Crystal record: NbMoN2 (Pmm2)

This crystal was modelled from WMoN2 (Pmm2; itself made from WN by substitution) by replacing W by Nb.

How was it computed?
Structure relaxed by PBE in the program VASP. Relaxed separately: the machine-learned potential MACE-MPA-0 and LDA (Quantum ESPRESSO).

Computing times, on virtual CPUs of a shared server
Method | k-points | One run
PBE (VASP) | 13×13×8 | not given
LDA (Quantum ESPRESSO) | 13×13×8 | 78 s on 2 CPUs
r2SCAN (Quantum ESPRESSO) | 13×13×8 | 4.7 min on 4 CPUs
MACE-MPA-0 | n/a | under 1 s on 1 CPU
One run is the wall time to compute the 4-atom cell from scratch, at fixed geometry with those k-points, plus any analysis of its bands, orbitals and charges, which differs between methods.

The density of states is a broadened average over interpolated bands, and can be 20% or more from the value at the Fermi level itself. The Fermi velocity is from interpolated bands, which at times puts it 10 to 20% too low.

Where are the atoms?
The crystal is orthorhombic (Pmm2). Its primitive cell in fractional coordinates:
a, b, c = 2.917, 2.861, 5.054 Å; α, β, γ = 90°, 90°, 90°
N 0.5 0 0.165
N 0 0 0.6672
Mo 0 0.5 0.0019
Nb 0.5 0.5 0.4993

What is known of its stability?
At 0 K, MACE-MPA-0 finds no imaginary vibration in a supercell of 32 atoms.

What does the calculation predict?
Property | PBE | MACE-MPA-0 | LDA
Formation energy (eV/atom) | −0.767 | −0.677 | −1.177
Volume per atom (Å³) | 10.55 | 10.47 | 10.09
Bulk modulus (GPa) | n/a | 393 | n/a
Density of states at E_F (states/eV per atom) | 0.41 | n/a | 0.38
Mean Fermi velocity (10⁵ m/s) | 4.4 | n/a | 4.7

It has no band gap in PBE, and the states at the Fermi level are mainly Mo d and Nb d.